Relaxed structures: Nb3Ru

In Nb3Ru, every Nb atom was replaced by V, Mo or Ta. Each began in the structure of Nb3Ru, and the atoms and the lattice relaxed within its symmetry.

Nb3Ru (Immm), relaxed in LDA (VASP):
{"group": "Immm", "cell": {"a": 3.192, "b": 4.51, "c": 9.047}, "sites": [["Nb", "2a", 0, 0, 0], ["Nb", "4j", 0, 0.5, 0.2468], ["Ru", "2c", 0, 0, 0.5]]}

Nb3Ru (Immm), relaxed in MS0 (VASP):
{"group": "Immm", "cell": {"a": 3.21, "b": 4.533, "c": 9.13}, "sites": [["Nb", "2a", 0, 0, 0], ["Nb", "4j", 0, 0.5, 0.2466], ["Ru", "2c", 0, 0, 0.5]]}

Nb3Ru (Immm), relaxed in r2SCAN+SOC (our DFT code):
{"group": "Immm", "cell": {"a": 3.22, "b": 4.544, "c": 9.179}, "sites": [["Nb", "2a", 0, 0, 0], ["Nb", "4j", 0, 0.5, 0.2464], ["Ru", "2c", 0, 0, 0.5]]}

Nb3Ru (Immm), relaxed in HSE06 (our DFT code):
{"group": "Immm", "cell": {"a": 3.203, "b": 4.513, "c": 9.163}, "sites": [["Nb", "2a", 0, 0, 0], ["Nb", "4j", 0, 0.5, 0.2461], ["Ru", "2c", 0, 0, 0.5]]}

Nb3Ru (Immm), relaxed in HSEsol+SOC (our DFT code):
{"group": "Immm", "cell": {"a": 3.182, "b": 4.487, "c": 9.097}, "sites": [["Nb", "2a", 0, 0, 0], ["Nb", "4j", 0, 0.5, 0.2462], ["Ru", "2c", 0, 0, 0.5]]}

V3Ru (Immm), relaxed in r2SCAN (our DFT code):
{"group": "Immm", "cell": {"a": 2.964, "b": 4.185, "c": 8.489}, "sites": [["Ru", "2c", 0, 0, 0.5], ["V", "2a", 0, 0, 0], ["V", "4j", 0, 0.5, 0.2493]]}

V3Ru (Immm), relaxed in PBEsol (our DFT code):
{"group": "Immm", "cell": {"a": 2.945, "b": 4.166, "c": 8.418}, "sites": [["Ru", "2c", 0, 0, 0.5], ["V", "2a", 0, 0, 0], ["V", "4j", 0, 0.5, 0.2502]]}

V3Ru (Immm), relaxed in LDA (VASP):
{"group": "Immm", "cell": {"a": 2.924, "b": 4.139, "c": 8.347}, "sites": [["Ru", "2c", 0, 0, 0.5], ["V", "2a", 0, 0, 0], ["V", "4j", 0, 0.5, 0.2507]]}

V3Ru (Immm), relaxed in MS0 (VASP):
{"group": "Immm", "cell": {"a": 2.966, "b": 4.201, "c": 8.453}, "sites": [["Ru", "2c", 0, 0, 0.5], ["V", "2a", 0, 0, 0], ["V", "4j", 0, 0.5, 0.2495]]}

V3Ru (Immm), relaxed in r2SCAN+SOC (our DFT code):
{"group": "Immm", "cell": {"a": 2.964, "b": 4.184, "c": 8.49}, "sites": [["Ru", "2c", 0, 0, 0.5], ["V", "2a", 0, 0, 0], ["V", "4j", 0, 0.5, 0.2494]]}

V3Ru (Immm), relaxed in HSE06 (our DFT code):
{"group": "Immm", "cell": {"a": 2.943, "b": 4.121, "c": 8.543}, "sites": [["Ru", "2c", 0, 0, 0.5], ["V", "2a", 0, 0, 0], ["V", "4j", 0, 0.5, 0.2491]]}

V3Ru (Immm), relaxed in HSEsol+SOC (our DFT code):
{"group": "Immm", "cell": {"a": 2.924, "b": 4.101, "c": 8.448}, "sites": [["Ru", "2c", 0, 0, 0.5], ["V", "2a", 0, 0, 0], ["V", "4j", 0, 0.5, 0.2494]]}

Mo3Ru (Immm), unstable to distortion according to a learned potential, relaxed in r2SCAN (our DFT code):
{"group": "Immm", "cell": {"a": 3.116, "b": 4.441, "c": 8.778}, "sites": [["Mo", "2a", 0, 0, 0], ["Mo", "4j", 0, 0.5, 0.2599], ["Ru", "2c", 0, 0, 0.5]]}

Mo3Ru (Immm), unstable to distortion according to a learned potential, relaxed in PBEsol (our DFT code):
{"group": "Immm", "cell": {"a": 3.101, "b": 4.416, "c": 8.713}, "sites": [["Mo", "2a", 0, 0, 0], ["Mo", "4j", 0, 0.5, 0.26], ["Ru", "2c", 0, 0, 0.5]]}

Mo3Ru (Immm), unstable to distortion according to a learned potential, relaxed in LDA (VASP):
{"group": "Immm", "cell": {"a": 3.085, "b": 4.393, "c": 8.664}, "sites": [["Mo", "2a", 0, 0, 0], ["Mo", "4j", 0, 0.5, 0.2601], ["Ru", "2c", 0, 0, 0.5]]}

Mo3Ru (Immm), unstable to distortion according to a learned potential, relaxed in MS0 (VASP):
{"group": "Immm", "cell": {"a": 3.114, "b": 4.426, "c": 8.777}, "sites": [["Mo", "2a", 0, 0, 0], ["Mo", "4j", 0, 0.5, 0.2595], ["Ru", "2c", 0, 0, 0.5]]}

Mo3Ru (Immm), unstable to distortion according to a learned potential, relaxed in r2SCAN+SOC (our DFT code):
{"group": "Immm", "cell": {"a": 3.117, "b": 4.441, "c": 8.778}, "sites": [["Mo", "2a", 0, 0, 0], ["Mo", "4j", 0, 0.5, 0.2599], ["Ru", "2c", 0, 0, 0.5]]}

Mo3Ru (Immm), unstable to distortion according to a learned potential, relaxed in HSE06 (our DFT code):
{"group": "Immm", "cell": {"a": 3.107, "b": 4.402, "c": 8.741}, "sites": [["Mo", "2a", 0, 0, 0], ["Mo", "4j", 0, 0.5, 0.2608], ["Ru", "2c", 0, 0, 0.5]]}

Mo3Ru (Immm), unstable to distortion according to a learned potential, relaxed in HSEsol+SOC (our DFT code):
{"group": "Immm", "cell": {"a": 3.09, "b": 4.376, "c": 8.686}, "sites": [["Mo", "2a", 0, 0, 0], ["Mo", "4j", 0, 0.5, 0.2608], ["Ru", "2c", 0, 0, 0.5]]}

Ta3Ru (Immm), relaxed in r2SCAN (our DFT code):
{"group": "Immm", "cell": {"a": 3.196, "b": 4.535, "c": 9.25}, "sites": [["Ru", "2c", 0, 0, 0.5], ["Ta", "2a", 0, 0, 0], ["Ta", "4j", 0, 0.5, 0.2445]]}

Ta3Ru (Immm), relaxed in PBEsol (our DFT code):
{"group": "Immm", "cell": {"a": 3.184, "b": 4.521, "c": 9.148}, "sites": [["Ru", "2c", 0, 0, 0.5], ["Ta", "2a", 0, 0, 0], ["Ta", "4j", 0, 0.5, 0.2448]]}

Ta3Ru (Immm), relaxed in LDA (VASP):
{"group": "Immm", "cell": {"a": 3.168, "b": 4.498, "c": 9.078}, "sites": [["Ru", "2c", 0, 0, 0.5], ["Ta", "2a", 0, 0, 0], ["Ta", "4j", 0, 0.5, 0.2451]]}

Ta3Ru (Immm), relaxed in MS0 (VASP):
{"group": "Immm", "cell": {"a": 3.18, "b": 4.514, "c": 9.151}, "sites": [["Ru", "2c", 0, 0, 0.5], ["Ta", "2a", 0, 0, 0], ["Ta", "4j", 0, 0.5, 0.2452]]}

Ta3Ru (Immm), relaxed in r2SCAN+SOC (our DFT code):
{"group": "Immm", "cell": {"a": 3.194, "b": 4.536, "c": 9.246}, "sites": [["Ru", "2c", 0, 0, 0.5], ["Ta", "2a", 0, 0, 0], ["Ta", "4j", 0, 0.5, 0.2442]]}

Ta3Ru (Immm), relaxed in HSE06 (our DFT code):
{"group": "Immm", "cell": {"a": 3.184, "b": 4.516, "c": 9.315}, "sites": [["Ru", "2c", 0, 0, 0.5], ["Ta", "2a", 0, 0, 0], ["Ta", "4j", 0, 0.5, 0.2437]]}

Ta3Ru (Immm), relaxed in HSEsol+SOC (our DFT code):
{"group": "Immm", "cell": {"a": 3.163, "b": 4.491, "c": 9.232}, "sites": [["Ru", "2c", 0, 0, 0.5], ["Ta", "2a", 0, 0, 0], ["Ta", "4j", 0, 0.5, 0.2435]]}

Mo3Ru (Immm), held on the lattice of Nb3Ru, relaxed in r2SCAN (our DFT code):
{"group": "Immm", "cell": {"a": 3.22, "b": 4.543, "c": 9.178}, "sites": [["Mo", "2a", 0, 0, 0], ["Mo", "4j", 0, 0.5, 0.2614], ["Ru", "2c", 0, 0, 0.5]]}

Mo3Ru (Immm), held on the lattice of Nb3Ru, relaxed in PBEsol (our DFT code):
{"group": "Immm", "cell": {"a": 3.197, "b": 4.516, "c": 9.079}, "sites": [["Mo", "2a", 0, 0, 0], ["Mo", "4j", 0, 0.5, 0.2614], ["Ru", "2c", 0, 0, 0.5]]}

Mo3Ru (Immm), held on the lattice of Nb3Ru, relaxed in LDA (VASP):
{"group": "Immm", "cell": {"a": 3.192, "b": 4.51, "c": 9.047}, "sites": [["Mo", "2a", 0, 0, 0], ["Mo", "4j", 0, 0.5, 0.2617], ["Ru", "2c", 0, 0, 0.5]]}

Mo3Ru (Immm), held on the lattice of Nb3Ru, relaxed in MS0 (VASP):
{"group": "Immm", "cell": {"a": 3.21, "b": 4.533, "c": 9.131}, "sites": [["Mo", "2a", 0, 0, 0], ["Mo", "4j", 0, 0.5, 0.2608], ["Ru", "2c", 0, 0, 0.5]]}

Mo3Ru (Immm), held on the lattice of Nb3Ru, relaxed in r2SCAN+SOC (our DFT code):
{"group": "Immm", "cell": {"a": 3.219, "b": 4.544, "c": 9.179}, "sites": [["Mo", "2a", 0, 0, 0], ["Mo", "4j", 0, 0.5, 0.2614], ["Ru", "2c", 0, 0, 0.5]]}

Mo3Ru (Immm), held on the lattice of Nb3Ru, relaxed in HSE06 (our DFT code):
{"group": "Immm", "cell": {"a": 3.203, "b": 4.513, "c": 9.163}, "sites": [["Mo", "2a", 0, 0, 0], ["Mo", "4j", 0, 0.5, 0.262], ["Ru", "2c", 0, 0, 0.5]]}

Mo3Ru (Immm), held on the lattice of Nb3Ru, relaxed in HSEsol+SOC (our DFT code):
{"group": "Immm", "cell": {"a": 3.183, "b": 4.486, "c": 9.098}, "sites": [["Mo", "2a", 0, 0, 0], ["Mo", "4j", 0, 0.5, 0.2619], ["Ru", "2c", 0, 0, 0.5]]}
